Relaxed structures: Ca2Ir4InGe3

In Ca2Ir4InGe3, every Ca atom was replaced by Mg, Sr or Y. Each began in the structure of Ca2Ir4InGe3, and the atoms and the lattice relaxed within its symmetry.

Ca2Ir4InGe3 (P-4m2), relaxed in HSEsol:
{"group": "P-4m2", "cell": {"a": 4.167, "c": 10.474}, "sites": [["Ca", "2g", 0, 0.5, 0.2409], ["Ge", "1d", 0, 0, 0.5], ["Ge", "2g", 0, 0.5, 0.8768], ["In", "1c", 0.5, 0.5, 0.5], ["Ir", "1a", 0, 0, 0], ["Ir", "1b", 0.5, 0.5, 0], ["Ir", "2g", 0, 0.5, 0.6466]]}

Mg2Ir4InGe3 (P-4m2), unstable to distortion according to a learned potential, relaxed in PBEsol:
{"group": "P-4m2", "cell": {"a": 3.997, "c": 10.939}, "sites": [["Ge", "1d", 0, 0, 0.5], ["Ge", "2g", 0, 0.5, 0.8719], ["In", "1c", 0.5, 0.5, 0.5], ["Ir", "1a", 0, 0, 0], ["Ir", "1b", 0.5, 0.5, 0], ["Ir", "2g", 0, 0.5, 0.6537], ["Mg", "2g", 0, 0.5, 0.2395]]}

Mg2Ir4InGe3 (P-4m2), unstable to distortion according to a learned potential, relaxed in HSE06:
{"group": "P-4m2", "cell": {"a": 4.009, "c": 10.907}, "sites": [["Ge", "1d", 0, 0, 0.5], ["Ge", "2g", 0, 0.5, 0.8734], ["In", "1c", 0.5, 0.5, 0.5], ["Ir", "1a", 0, 0, 0], ["Ir", "1b", 0.5, 0.5, 0], ["Ir", "2g", 0, 0.5, 0.6539], ["Mg", "2g", 0, 0.5, 0.2368]]}

Mg2Ir4InGe3 (P-4m2), unstable to distortion according to a learned potential, relaxed in HSEsol:
{"group": "P-4m2", "cell": {"a": 3.98, "c": 10.845}, "sites": [["Ge", "1d", 0, 0, 0.5], ["Ge", "2g", 0, 0.5, 0.8731], ["In", "1c", 0.5, 0.5, 0.5], ["Ir", "1a", 0, 0, 0], ["Ir", "1b", 0.5, 0.5, 0], ["Ir", "2g", 0, 0.5, 0.6537], ["Mg", "2g", 0, 0.5, 0.2372]]}

Sr2Ir4InGe3 (P-4m2), relaxed in PBEsol:
{"group": "P-4m2", "cell": {"a": 4.262, "c": 10.554}, "sites": [["Ge", "1d", 0, 0, 0.5], ["Ge", "2g", 0, 0.5, 0.8775], ["In", "1c", 0.5, 0.5, 0.5], ["Ir", "1a", 0, 0, 0], ["Ir", "1b", 0.5, 0.5, 0], ["Ir", "2g", 0, 0.5, 0.6427], ["Sr", "2g", 0, 0.5, 0.2434]]}

Sr2Ir4InGe3 (P-4m2), relaxed in HSE06:
{"group": "P-4m2", "cell": {"a": 4.289, "c": 10.532}, "sites": [["Ge", "1d", 0, 0, 0.5], ["Ge", "2g", 0, 0.5, 0.8791], ["In", "1c", 0.5, 0.5, 0.5], ["Ir", "1a", 0, 0, 0], ["Ir", "1b", 0.5, 0.5, 0], ["Ir", "2g", 0, 0.5, 0.6434], ["Sr", "2g", 0, 0.5, 0.2443]]}

Sr2Ir4InGe3 (P-4m2), relaxed in HSEsol:
{"group": "P-4m2", "cell": {"a": 4.251, "c": 10.457}, "sites": [["Ge", "1d", 0, 0, 0.5], ["Ge", "2g", 0, 0.5, 0.8786], ["In", "1c", 0.5, 0.5, 0.5], ["Ir", "1a", 0, 0, 0], ["Ir", "1b", 0.5, 0.5, 0], ["Ir", "2g", 0, 0.5, 0.6431], ["Sr", "2g", 0, 0.5, 0.2443]]}

Y2Ir4InGe3 (P-4m2), unstable to distortion according to a learned potential, relaxed in PBEsol:
{"group": "P-4m2", "cell": {"a": 4.126, "c": 10.668}, "sites": [["Ge", "1d", 0, 0, 0.5], ["Ge", "2g", 0, 0.5, 0.8731], ["In", "1c", 0.5, 0.5, 0.5], ["Ir", "1a", 0, 0, 0], ["Ir", "1b", 0.5, 0.5, 0], ["Ir", "2g", 0, 0.5, 0.6502], ["Y", "2g", 0, 0.5, 0.2396]]}

Y2Ir4InGe3 (P-4m2), unstable to distortion according to a learned potential, relaxed in HSE06:
{"group": "P-4m2", "cell": {"a": 4.145, "c": 10.659}, "sites": [["Ge", "1d", 0, 0, 0.5], ["Ge", "2g", 0, 0.5, 0.874], ["In", "1c", 0.5, 0.5, 0.5], ["Ir", "1a", 0, 0, 0], ["Ir", "1b", 0.5, 0.5, 0], ["Ir", "2g", 0, 0.5, 0.6499], ["Y", "2g", 0, 0.5, 0.24]]}

Y2Ir4InGe3 (P-4m2), unstable to distortion according to a learned potential, relaxed in HSEsol:
{"group": "P-4m2", "cell": {"a": 4.116, "c": 10.575}, "sites": [["Ge", "1d", 0, 0, 0.5], ["Ge", "2g", 0, 0.5, 0.8736], ["In", "1c", 0.5, 0.5, 0.5], ["Ir", "1a", 0, 0, 0], ["Ir", "1b", 0.5, 0.5, 0], ["Ir", "2g", 0, 0.5, 0.6494], ["Y", "2g", 0, 0.5, 0.2401]]}

Sr2Ir4InGe3 (P-4m2), held on the lattice of Ca2Ir4InGe3, relaxed in r2SCAN:
{"group": "P-4m2", "cell": {"a": 4.208, "c": 10.552}, "sites": [["Ge", "1d", 0, 0, 0.5], ["Ge", "2g", 0, 0.5, 0.8774], ["In", "1c", 0.5, 0.5, 0.5], ["Ir", "1a", 0, 0, 0], ["Ir", "1b", 0.5, 0.5, 0], ["Ir", "2g", 0, 0.5, 0.6439], ["Sr", "2g", 0, 0.5, 0.2437]]}

Sr2Ir4InGe3 (P-4m2), held on the lattice of Ca2Ir4InGe3, relaxed in PBEsol:
{"group": "P-4m2", "cell": {"a": 4.176, "c": 10.571}, "sites": [["Ge", "1d", 0, 0, 0.5], ["Ge", "2g", 0, 0.5, 0.8764], ["In", "1c", 0.5, 0.5, 0.5], ["Ir", "1a", 0, 0, 0], ["Ir", "1b", 0.5, 0.5, 0], ["Ir", "2g", 0, 0.5, 0.6441], ["Sr", "2g", 0, 0.5, 0.2432]]}

Sr2Ir4InGe3 (P-4m2), held on the lattice of Ca2Ir4InGe3, relaxed in HSE06:
{"group": "P-4m2", "cell": {"a": 4.202, "c": 10.546}, "sites": [["Ge", "1d", 0, 0, 0.5], ["Ge", "2g", 0, 0.5, 0.878], ["In", "1c", 0.5, 0.5, 0.5], ["Ir", "1a", 0, 0, 0], ["Ir", "1b", 0.5, 0.5, 0], ["Ir", "2g", 0, 0.5, 0.6445], ["Sr", "2g", 0, 0.5, 0.2439]]}

Sr2Ir4InGe3 (P-4m2), held on the lattice of Ca2Ir4InGe3, relaxed in HSEsol:
{"group": "P-4m2", "cell": {"a": 4.167, "c": 10.473}, "sites": [["Ge", "1d", 0, 0, 0.5], ["Ge", "2g", 0, 0.5, 0.8776], ["In", "1c", 0.5, 0.5, 0.5], ["Ir", "1a", 0, 0, 0], ["Ir", "1b", 0.5, 0.5, 0], ["Ir", "2g", 0, 0.5, 0.6442], ["Sr", "2g", 0, 0.5, 0.2439]]}
